Relaxed structures: BaSrAgBi

Hydrostatic pressure was applied to BaSrAgBi. The atoms and the lattice relaxed at each pressure.

BaSrAgBi (F-43m), relaxed in GAM (VASP):
{"group": "F-43m", "cell": {"a": 8.494}, "sites": [["Ag", "4c", 0.25, 0.25, 0.25], ["Ba", "4a", 0, 0, 0], ["Bi", "4d", 0.25, 0.25, 0.75], ["Sr", "4b", 0, 0, 0.5]]}

BaSrAgBi (F-43m), relaxed in BLYP (Quantum ESPRESSO):
{"group": "F-43m", "cell": {"a": 8.434}, "sites": [["Ag", "4c", 0.25, 0.25, 0.25], ["Ba", "4a", 0, 0, 0], ["Bi", "4d", 0.25, 0.25, 0.75], ["Sr", "4b", 0, 0, 0.5]]}

BaSrAgBi (F-43m), relaxed in rSCAN (GPAW):
{"group": "F-43m", "cell": {"a": 8.252}, "sites": [["Ag", "4d", 0.25, 0.25, 0.75], ["Ba", "4a", 0, 0, 0], ["Bi", "4c", 0.25, 0.25, 0.25], ["Sr", "4b", 0, 0, 0.5]]}

BaSrAgBi (F-43m), relaxed in LC-ωPBE+SOC (our DFT code):
{"group": "F-43m", "cell": {"a": 8.202}, "sites": [["Ag", "4c", 0.25, 0.25, 0.25], ["Ba", "4a", 0, 0, 0], ["Bi", "4d", 0.25, 0.25, 0.75], ["Sr", "4b", 0, 0, 0.5]]}

BaSrAgBi (F-43m), relaxed in PBEsol+D3 (SIESTA):
{"group": "F-43m", "cell": {"a": 8.069}, "sites": [["Ag", "4c", 0.25, 0.25, 0.25], ["Ba", "4a", 0, 0, 0], ["Bi", "4d", 0.25, 0.25, 0.75], ["Sr", "4b", 0, 0, 0.5]]}

BaSrAgBi (F-43m), at 2 GPa, relaxed in r2SCAN (our DFT code):
{"group": "F-43m", "cell": {"a": 8.082}, "sites": [["Ag", "4c", 0.25, 0.25, 0.25], ["Ba", "4a", 0, 0, 0], ["Bi", "4d", 0.25, 0.25, 0.75], ["Sr", "4b", 0, 0, 0.5]]}

BaSrAgBi (F-43m), at 2 GPa, relaxed in PBEsol (VASP):
{"group": "F-43m", "cell": {"a": 7.956}, "sites": [["Ag", "4d", 0.25, 0.25, 0.75], ["Ba", "4a", 0, 0, 0], ["Bi", "4c", 0.25, 0.25, 0.25], ["Sr", "4b", 0, 0, 0.5]]}

BaSrAgBi (F-43m), at 2 GPa, relaxed in GAM (VASP):
{"group": "F-43m", "cell": {"a": 8.292}, "sites": [["Ag", "4c", 0.25, 0.25, 0.25], ["Ba", "4a", 0, 0, 0], ["Bi", "4d", 0.25, 0.25, 0.75], ["Sr", "4b", 0, 0, 0.5]]}

BaSrAgBi (F-43m), at 2 GPa, relaxed in BLYP (Quantum ESPRESSO):
{"group": "F-43m", "cell": {"a": 8.251}, "sites": [["Ag", "4d", 0.25, 0.25, 0.75], ["Ba", "4a", 0, 0, 0], ["Bi", "4c", 0.25, 0.25, 0.25], ["Sr", "4b", 0, 0, 0.5]]}

BaSrAgBi (F-43m), at 2 GPa, relaxed in rSCAN (GPAW):
{"group": "F-43m", "cell": {"a": 8.097}, "sites": [["Ag", "4c", 0.25, 0.25, 0.25], ["Ba", "4a", 0, 0, 0], ["Bi", "4d", 0.25, 0.25, 0.75], ["Sr", "4b", 0, 0, 0.5]]}

BaSrAgBi (F-43m), at 2 GPa, relaxed in LC-ωPBE+SOC (our DFT code):
{"group": "F-43m", "cell": {"a": 8.054}, "sites": [["Ag", "4d", 0.25, 0.25, 0.75], ["Ba", "4a", 0, 0, 0], ["Bi", "4c", 0.25, 0.25, 0.25], ["Sr", "4b", 0, 0, 0.5]]}

BaSrAgBi (F-43m), at 2 GPa, relaxed in HSE06 (VASP):
{"group": "F-43m", "cell": {"a": 8.106}, "sites": [["Ag", "4d", 0.25, 0.25, 0.75], ["Ba", "4a", 0, 0, 0], ["Bi", "4c", 0.25, 0.25, 0.25], ["Sr", "4b", 0, 0, 0.5]]}

BaSrAgBi (F-43m), at 2 GPa, relaxed in PBEsol+D3 (SIESTA):
{"group": "F-43m", "cell": {"a": 7.935}, "sites": [["Ag", "4d", 0.25, 0.25, 0.75], ["Ba", "4a", 0, 0, 0], ["Bi", "4c", 0.25, 0.25, 0.25], ["Sr", "4b", 0, 0, 0.5]]}

BaSrAgBi (F-43m), at 4 GPa, relaxed in r2SCAN (our DFT code):
{"group": "F-43m", "cell": {"a": 7.96}, "sites": [["Ag", "4d", 0.25, 0.25, 0.75], ["Ba", "4a", 0, 0, 0], ["Bi", "4c", 0.25, 0.25, 0.25], ["Sr", "4b", 0, 0, 0.5]]}

BaSrAgBi (F-43m), at 4 GPa, relaxed in PBEsol (VASP):
{"group": "F-43m", "cell": {"a": 7.842}, "sites": [["Ag", "4d", 0.25, 0.25, 0.75], ["Ba", "4a", 0, 0, 0], ["Bi", "4c", 0.25, 0.25, 0.25], ["Sr", "4b", 0, 0, 0.5]]}

BaSrAgBi (F-43m), at 4 GPa, relaxed in GAM (VASP):
{"group": "F-43m", "cell": {"a": 8.131}, "sites": [["Ag", "4d", 0.25, 0.25, 0.75], ["Ba", "4a", 0, 0, 0], ["Bi", "4c", 0.25, 0.25, 0.25], ["Sr", "4b", 0, 0, 0.5]]}

BaSrAgBi (F-43m), at 4 GPa, relaxed in BLYP (Quantum ESPRESSO):
{"group": "F-43m", "cell": {"a": 8.111}, "sites": [["Ag", "4d", 0.25, 0.25, 0.75], ["Ba", "4a", 0, 0, 0], ["Bi", "4c", 0.25, 0.25, 0.25], ["Sr", "4b", 0, 0, 0.5]]}

BaSrAgBi (F-43m), at 4 GPa, relaxed in rSCAN (GPAW):
{"group": "F-43m", "cell": {"a": 7.975}, "sites": [["Ag", "4d", 0.25, 0.25, 0.75], ["Ba", "4a", 0, 0, 0], ["Bi", "4c", 0.25, 0.25, 0.25], ["Sr", "4b", 0, 0, 0.5]]}

BaSrAgBi (F-43m), at 4 GPa, relaxed in LC-ωPBE+SOC (our DFT code):
{"group": "F-43m", "cell": {"a": 7.935}, "sites": [["Ag", "4d", 0.25, 0.25, 0.75], ["Ba", "4a", 0, 0, 0], ["Bi", "4c", 0.25, 0.25, 0.25], ["Sr", "4b", 0, 0, 0.5]]}

BaSrAgBi (F-43m), at 4 GPa, relaxed in HSE06 (VASP):
{"group": "F-43m", "cell": {"a": 7.978}, "sites": [["Ag", "4c", 0.25, 0.25, 0.25], ["Ba", "4a", 0, 0, 0], ["Bi", "4d", 0.25, 0.25, 0.75], ["Sr", "4b", 0, 0, 0.5]]}

BaSrAgBi (F-43m), at 4 GPa, relaxed in PBEsol+D3 (SIESTA):
{"group": "F-43m", "cell": {"a": 7.822}, "sites": [["Ag", "4d", 0.25, 0.25, 0.75], ["Ba", "4a", 0, 0, 0], ["Bi", "4c", 0.25, 0.25, 0.25], ["Sr", "4b", 0, 0, 0.5]]}

BaSrAgBi (F-43m), at 6 GPa, relaxed in r2SCAN (our DFT code):
{"group": "F-43m", "cell": {"a": 7.859}, "sites": [["Ag", "4d", 0.25, 0.25, 0.75], ["Ba", "4a", 0, 0, 0], ["Bi", "4c", 0.25, 0.25, 0.25], ["Sr", "4b", 0, 0, 0.5]]}

BaSrAgBi (F-43m), at 6 GPa, relaxed in PBEsol (VASP):
{"group": "F-43m", "cell": {"a": 7.745}, "sites": [["Ag", "4c", 0.25, 0.25, 0.25], ["Ba", "4a", 0, 0, 0], ["Bi", "4d", 0.25, 0.25, 0.75], ["Sr", "4b", 0, 0, 0.5]]}

BaSrAgBi (F-43m), at 6 GPa, relaxed in GAM (VASP):
{"group": "F-43m", "cell": {"a": 8.003}, "sites": [["Ag", "4c", 0.25, 0.25, 0.25], ["Ba", "4a", 0, 0, 0], ["Bi", "4d", 0.25, 0.25, 0.75], ["Sr", "4b", 0, 0, 0.5]]}

BaSrAgBi (F-43m), at 6 GPa, relaxed in BLYP (Quantum ESPRESSO):
{"group": "F-43m", "cell": {"a": 7.995}, "sites": [["Ag", "4d", 0.25, 0.25, 0.75], ["Ba", "4a", 0, 0, 0], ["Bi", "4c", 0.25, 0.25, 0.25], ["Sr", "4b", 0, 0, 0.5]]}

BaSrAgBi (F-43m), at 6 GPa, relaxed in rSCAN (GPAW):
{"group": "F-43m", "cell": {"a": 7.872}, "sites": [["Ag", "4c", 0.25, 0.25, 0.25], ["Ba", "4a", 0, 0, 0], ["Bi", "4d", 0.25, 0.25, 0.75], ["Sr", "4b", 0, 0, 0.5]]}

BaSrAgBi (F-43m), at 6 GPa, relaxed in LC-ωPBE+SOC (our DFT code):
{"group": "F-43m", "cell": {"a": 7.836}, "sites": [["Ag", "4d", 0.25, 0.25, 0.75], ["Ba", "4a", 0, 0, 0], ["Bi", "4c", 0.25, 0.25, 0.25], ["Sr", "4b", 0, 0, 0.5]]}

BaSrAgBi (F-43m), at 6 GPa, relaxed in HSE06 (VASP):
{"group": "F-43m", "cell": {"a": 7.871}, "sites": [["Ag", "4d", 0.25, 0.25, 0.75], ["Ba", "4a", 0, 0, 0], ["Bi", "4c", 0.25, 0.25, 0.25], ["Sr", "4b", 0, 0, 0.5]]}

BaSrAgBi (F-43m), at 6 GPa, relaxed in PBEsol+D3 (SIESTA):
{"group": "F-43m", "cell": {"a": 7.727}, "sites": [["Ag", "4c", 0.25, 0.25, 0.25], ["Ba", "4a", 0, 0, 0], ["Bi", "4d", 0.25, 0.25, 0.75], ["Sr", "4b", 0, 0, 0.5]]}
